Computed properties of Lu2MnCo2 (Immm)

Lu2MnCo2 was built from Y2MnCo2 (Immm) by replacing Y by Lu.

We optimised the atoms and lattice with plane-wave PBEsol, keeping the symmetry. For comparison we relaxed it with the hybrid HSE06, the machine-learned potential MACE-MPA-0 and r2SCAN.

Computing times, on virtual CPUs of a shared AMD EPYC server
Method | k-points | One run
PBEsol | 11×11×11 | 3.3 min on 1 CPU
r2SCAN | 11×11×11 | 93 s on 2 CPUs
HSE06 | 9×9×9 | 1.8 min on 16 CPUs
HISS | 9×9×9 | 1.8 min on 16 CPUs
MACE-MPA-0 | n/a | under 1 s on 1 CPU
PBEsol+DMFT (w2dynamics) | 10×10×10 | not given
One run is the wall time to compute the 5-atom cell from scratch, at fixed geometry with those k-points, plus any analysis of its bands, orbitals and charges, which differs between methods. DMFT's k-points and times are for primitive cells, which can have fewer atoms, and one run covers its bands and all the iterations of its loop.

The formation energy's elemental references include antiferromagnetic fcc Mn. HSE06 tends to make a metal's bands too wide and its moments too large, so a GGA is often nearer to measurement. The density of states is a broadened average over interpolated bands, and can be 20% or more from the value at the Fermi level itself. Bulk Lu2MnCo2 was computed with parallel spins. At its relaxed geometry under PBEsol, the lower of two antiparallel starts ends within 15 meV per magnetic atom, so the true order is left open.

The crystal is orthorhombic (Immm). Its primitive cell in POSCAR format:
Lu2MnCo2
1.0
-1.9212 2.5422 4.1061
1.9212 -2.5422 4.1061
1.9212 2.5422 -4.1061
Mn Co Lu
1 2 2
Direct
0 0.5 0.5
0.2654 0 0.2654
0.7346 0 0.7346
0.2974 0.2974 0
0.7026 0.7026 0

Property | PBEsol | HSE06 | MACE-MPA-0 | r2SCAN
Formation energy (eV/atom) | −0.189 | n/a | −0.262 | n/a
Spin moment per atom (μB) | 0.51 | 1.35 | n/a | 0.94
Volume per atom (Å³) | 16.04 | n/a | 17.05 | n/a
Bulk modulus (GPa) | 110 | n/a | 98 | n/a
Density of states at E_F (states/eV per atom) | 0.99 | 0.40 | n/a | 0.74
Shear modulus (GPa) | 41 | n/a | 33 | n/a

It has no band gap in PBEsol, and the states at the Fermi level are mainly Co d and Mn d. It has none in HSE06 or HISS either. Dynamical mean-field theory (PBEsol+DMFT in w2dynamics; U = 7.3 eV and J = 0.88 eV on Co d; U = 6 eV and J = 0.76 eV on Mn d; no 4f states) describes the paramagnet at 600 K. Such results depend on U and J. The paramagnet is a bad metal, in which d electrons of Mn scatter too strongly to form quasiparticles, so it has no mass enhancement. It has unscreened d moments of up to 2.6 μB.

At 0 K, PBEsol finds no imaginary vibration at the zone centre, though HSE06 finds it unstable, with imaginary vibration at the zone centre (down to 185i cm⁻¹).